Relaxed structures: Sr2Pd2Ag

In Sr2Pd2Ag, every Sr atom was replaced by Ca, Ba or Eu. Each began in the structure of Sr2Pd2Ag, and the atoms and the lattice relaxed within its symmetry.

Sr2Pd2Ag (C2/c), relaxed in HSE12 (our DFT code):
{"group": "C2/c", "cell": {"a": 10.353, "b": 5.859, "c": 8.519, "beta": 104.99}, "sites": [["Ag", "4e", 0, 0.3457, 0.75], ["Pd", "8f", 0.1329, 0.3631, 0.5028], ["Sr", "8f", 0.1491, 0.148, 0.1503]]}

Sr2Pd2Ag (C2/c), relaxed in LDA (SIESTA):
{"group": "C2/c", "cell": {"a": 9.861, "b": 5.683, "c": 8.292, "beta": 104.6}, "sites": [["Ag", "4e", 0, 0.3446, 0.75], ["Pd", "8f", 0.1326, 0.3657, 0.5019], ["Sr", "8f", 0.149, 0.1438, 0.1508]]}

Ca2Pd2Ag (C2/c), relaxed in r2SCAN (our DFT code):
{"group": "C2/c", "cell": {"a": 9.936, "b": 5.56, "c": 8.154, "beta": 105.94}, "sites": [["Ag", "4e", 0, 0.3186, 0.75], ["Ca", "8f", 0.1502, 0.1475, 0.1509], ["Pd", "8f", 0.1315, 0.3646, 0.4998]]}

Ca2Pd2Ag (C2/c), relaxed in HSE06 (our DFT code):
{"group": "C2/c", "cell": {"a": 10.079, "b": 5.598, "c": 8.183, "beta": 106.09}, "sites": [["Ag", "4e", 0, 0.317, 0.75], ["Ca", "8f", 0.1501, 0.1498, 0.1508], ["Pd", "8f", 0.1315, 0.3636, 0.4994]]}

Ca2Pd2Ag (C2/c), relaxed in HSE12 (our DFT code):
{"group": "C2/c", "cell": {"a": 10.108, "b": 5.596, "c": 8.174, "beta": 106.18}, "sites": [["Ag", "4e", 0, 0.3163, 0.75], ["Ca", "8f", 0.1501, 0.1505, 0.1508], ["Pd", "8f", 0.1314, 0.3633, 0.4993]]}

Ba2Pd2Ag (C2/c), relaxed in r2SCAN (our DFT code):
{"group": "C2/c", "cell": {"a": 10.241, "b": 6.066, "c": 8.906, "beta": 104.14}, "sites": [["Ag", "4e", 0, 0.3617, 0.25], ["Ba", "8f", 0.1499, 0.1438, 0.6514], ["Pd", "8f", 0.131, 0.3668, 0.0045]]}

Ba2Pd2Ag (C2/c), relaxed in HSE06 (our DFT code):
{"group": "C2/c", "cell": {"a": 10.392, "b": 6.084, "c": 8.955, "beta": 104.51}, "sites": [["Ag", "4e", 0, 0.3604, 0.25], ["Ba", "8f", 0.1497, 0.1469, 0.6508], ["Pd", "8f", 0.1316, 0.3655, 0.0048]]}

Ba2Pd2Ag (C2/c), relaxed in HSE12 (our DFT code):
{"group": "C2/c", "cell": {"a": 10.407, "b": 6.08, "c": 8.964, "beta": 104.62}, "sites": [["Ag", "4e", 0, 0.3596, 0.25], ["Ba", "8f", 0.1497, 0.1475, 0.6509], ["Pd", "8f", 0.1314, 0.3656, 0.0048]]}

Ba2Pd2Ag (C2/c), relaxed in LDA (SIESTA):
{"group": "C2/c", "cell": {"a": 9.928, "b": 5.908, "c": 8.637, "beta": 103.75}, "sites": [["Ag", "4e", 0, 0.3597, 0.25], ["Ba", "8f", 0.1488, 0.1398, 0.652], ["Pd", "8f", 0.1316, 0.3685, 0.0034]]}

Eu2Pd2Ag (C2/c), spin-polarized, relaxed in r2SCAN (our DFT code):
{"group": "C2/c", "cell": {"a": 10.021, "b": 5.69, "c": 8.346, "beta": 105.31}, "sites": [["Ag", "4e", 0, 0.3287, 0.75], ["Eu", "8f", 0.1498, 0.1462, 0.1515], ["Pd", "8f", 0.1322, 0.3656, 0.5009]]}

Eu2Pd2Ag (C2/c), spin-polarized, relaxed in HSE06 (our DFT code):
{"group": "C2/c", "cell": {"a": 10.213, "b": 5.787, "c": 8.468, "beta": 105.09}, "sites": [["Ag", "4e", 0, 0.3388, 0.75], ["Eu", "8f", 0.1494, 0.1467, 0.1511], ["Pd", "8f", 0.1324, 0.3642, 0.502]]}

Eu2Pd2Ag (C2/c), spin-polarized, relaxed in HSE12 (our DFT code):
{"group": "C2/c", "cell": {"a": 10.247, "b": 5.795, "c": 8.48, "beta": 105.14}, "sites": [["Ag", "4e", 0, 0.3395, 0.75], ["Eu", "8f", 0.1493, 0.1472, 0.151], ["Pd", "8f", 0.1323, 0.364, 0.5021]]}

Ba2Pd2Ag (C2/c), held on the lattice of Sr2Pd2Ag, relaxed in PBEsol (our DFT code):
{"group": "C2/c", "cell": {"a": 9.998, "b": 5.771, "c": 8.426, "beta": 104.53}, "sites": [["Ag", "4e", 0, 0.3466, 0.75], ["Ba", "8f", 0.149, 0.1404, 0.1537], ["Pd", "8f", 0.131, 0.3688, 0.5022]]}

Ba2Pd2Ag (C2/c), held on the lattice of Sr2Pd2Ag, relaxed in r2SCAN (our DFT code):
{"group": "C2/c", "cell": {"a": 10.171, "b": 5.835, "c": 8.496, "beta": 104.66}, "sites": [["Ag", "4e", 0, 0.3478, 0.75], ["Ba", "8f", 0.149, 0.1422, 0.1532], ["Pd", "8f", 0.1314, 0.3675, 0.5026]]}

Ba2Pd2Ag (C2/c), held on the lattice of Sr2Pd2Ag, relaxed in HSE06 (our DFT code):
{"group": "C2/c", "cell": {"a": 10.331, "b": 5.863, "c": 8.524, "beta": 104.89}, "sites": [["Ag", "4e", 0, 0.3477, 0.75], ["Ba", "8f", 0.1491, 0.1449, 0.1526], ["Pd", "8f", 0.1319, 0.3656, 0.5031]]}

Ba2Pd2Ag (C2/c), held on the lattice of Sr2Pd2Ag, relaxed in HSE12 (our DFT code):
{"group": "C2/c", "cell": {"a": 10.353, "b": 5.859, "c": 8.519, "beta": 105.0}, "sites": [["Ag", "4e", 0, 0.3471, 0.75], ["Ba", "8f", 0.1492, 0.1454, 0.1528], ["Pd", "8f", 0.1318, 0.3655, 0.5031]]}
